Relaxed structures: AlAs

Hydrostatic pressure was applied to AlAs. The atoms and the lattice relaxed at each pressure.

AlAs (F-43m), relaxed in PBE+rVV10L (VASP):
{"group": "F-43m", "cell": {"a": 5.716}, "sites": [["Al", "4a", 0, 0, 0], ["As", "4d", 0.25, 0.25, 0.75]]}

AlAs (F-43m), at 2 GPa, relaxed in PBEsol (Quantum ESPRESSO):
{"group": "F-43m", "cell": {"a": 5.624}, "sites": [["Al", "4a", 0, 0, 0], ["As", "4d", 0.25, 0.25, 0.75]]}

AlAs (F-43m), at 2 GPa, relaxed in PBE+rVV10L (VASP):
{"group": "F-43m", "cell": {"a": 5.665}, "sites": [["Al", "4a", 0, 0, 0], ["As", "4d", 0.25, 0.25, 0.75]]}

AlAs (F-43m), at 4 GPa, relaxed in PBEsol (Quantum ESPRESSO):
{"group": "F-43m", "cell": {"a": 5.58}, "sites": [["Al", "4a", 0, 0, 0], ["As", "4d", 0.25, 0.25, 0.75]]}

AlAs (F-43m), at 4 GPa, relaxed in PBE+rVV10L (VASP):
{"group": "F-43m", "cell": {"a": 5.619}, "sites": [["Al", "4a", 0, 0, 0], ["As", "4d", 0.25, 0.25, 0.75]]}

AlAs (F-43m), at 4 GPa, relaxed in r2SCAN (VASP):
{"group": "F-43m", "cell": {"a": 5.588}, "sites": [["Al", "4a", 0, 0, 0], ["As", "4d", 0.25, 0.25, 0.75]]}

AlAs (F-43m), at 8 GPa, relaxed in PBEsol (Quantum ESPRESSO):
{"group": "F-43m", "cell": {"a": 5.503}, "sites": [["Al", "4a", 0, 0, 0], ["As", "4d", 0.25, 0.25, 0.75]]}

AlAs (F-43m), at 8 GPa, relaxed in PBE+rVV10L (VASP):
{"group": "F-43m", "cell": {"a": 5.539}, "sites": [["Al", "4a", 0, 0, 0], ["As", "4d", 0.25, 0.25, 0.75]]}

AlAs (F-43m), at 8 GPa, relaxed in r2SCAN (VASP):
{"group": "F-43m", "cell": {"a": 5.514}, "sites": [["Al", "4a", 0, 0, 0], ["As", "4d", 0.25, 0.25, 0.75]]}
